Tetragonal SnSiS4 from first principles

This crystal was derived from GeSiS4 (P-4m2; itself made from GeS2 by substitution) by replacing Ge by Sn.

Structure relaxed by PBE+D3(BJ) in our DFT code. Also run on that structure: G0W0@PBE (VASP). Relaxed separately: the machine-learned potential SevenNet-l3i5+D3(BJ).

Computing times, on virtual CPUs of a shared Intel Xeon (Granite Rapids) server
Method | k-points | One run
PBE+D3(BJ) (our DFT code) | 8×8×3 | 22 s on 1 CPU
r2SCAN+rVV10 (our DFT code) | 8×8×3 | 29 s on 1 CPU
HSEsol (VASP) | 5×5×2 | not given
G0W0@PBE (VASP) | 4×4×1 | not given
SevenNet-l3i5+D3(BJ) | n/a | under 1 s on 1 CPU
One run is the wall time to compute the 6-atom cell from scratch, at fixed geometry with those k-points, plus any analysis of its bands, orbitals and charges, which differs between methods.

The G0W0@PBE gap is rough, as its k-mesh is coarse. The formation energy's elemental references include the S8 molecule.

Band gap (eV): PBE+D3(BJ) gives 1.23, G0W0@PBE gives 2.48
Formation energy (eV/atom): PBE+D3(BJ) gives −0.512, SevenNet-l3i5+D3(BJ) gives −0.501
Volume per atom (Å³): PBE+D3(BJ) gives 22.94, SevenNet-l3i5+D3(BJ) gives 23.09
Mean static permittivity: PBE+D3(BJ) gives 10.3

In PBE+D3(BJ) the gap is indirect; the valence edge is mainly S p; the conduction edge is mainly S p and Si s.

At 0 K, PBE+D3(BJ) finds no imaginary vibration at the zone centre, though SevenNet-l3i5+D3(BJ) finds it unstable, with imaginary vibration in a supercell of 24 atoms (down to 28i cm⁻¹).

The crystal is tetragonal (P-4m2). Its primitive cell in JSON:
{"lattice_angstrom": [[3.5338, 0.0, 0.0], [0.0, 3.5338, 0.0], [0.0, 0.0, 11.0207]], "species": ["Si", "S", "S", "S", "S", "Sn"], "fractional": [[0.0, 0.0, 0.5], [0.0, 0.5, 0.8535], [0.0, 0.5, 0.3817], [0.5, 0.0, 0.6183], [0.5, 0.0, 0.1465], [0.5, 0.5, 0.0]]}